Crystal record: ZrTi2CoSi4 (Pm)

ZrTi2CoSi4 was modelled from ZrTi2PtSi4 (Pm; itself made from TiSi by substitution) by replacing Pt by Co.

We optimised the atoms and lattice with plane-wave PBEsol in VASP, keeping the symmetry. For comparison we relaxed it with the machine-learned potential PET-OMat-S.

Computing times, on virtual CPUs of a shared server
Method | k-points | One run
PBEsol (VASP) | 8×10×6 | 3.3 min on 2 CPUs
PET-OMat-S | n/a | under 1 s on 1 CPU
One run is the wall time to compute the 8-atom cell from scratch, at fixed geometry with those k-points, plus any analysis of its bands, orbitals and charges, which differs between methods.

An atom moved by 1.0 Å as the cell relaxed, so its bonds may not be those that it was built with. The density of states is a broadened average over interpolated bands, and can be 20% or more from the value at the Fermi level itself. The properties listed below are for a state with no moment on Co. The k-mesh alone can make changes of about 3% in the density of states, so its trend here is hardly resolved.

The crystal is monoclinic (Pm). Its primitive cell in POSCAR format:
ZrTi2CoSi4
1.0
4.9212 0 0.3899
0 3.6391 0
0.5393 0 6.6863
Si Ti Zr Co
4 2 1 1
Direct
0.808 0.5 0.5434
0.1287 0 0.4724
0.4126 0 0.9916
0.7692 0.5 0.9926
0.6414 0 0.3187
0.177 0.5 0.2121
0.2869 0.5 0.7225
0.7762 0 0.7466

At 0 K, PET-OMat-S finds no imaginary vibration in a supercell of 64 atoms.

Property | Method and value
Formation energy (eV/atom) | PBEsol gives −0.651, PET-OMat-S gives −0.572
Volume per atom (Å³) | PBEsol gives 14.87, PET-OMat-S gives 15.30
Bulk modulus (GPa) | PET-OMat-S gives 135
Density of states at E_F (states/eV per atom) | PBEsol gives 0.60

It has no band gap in PBEsol, and the states at the Fermi level are mainly Ti d and Co d.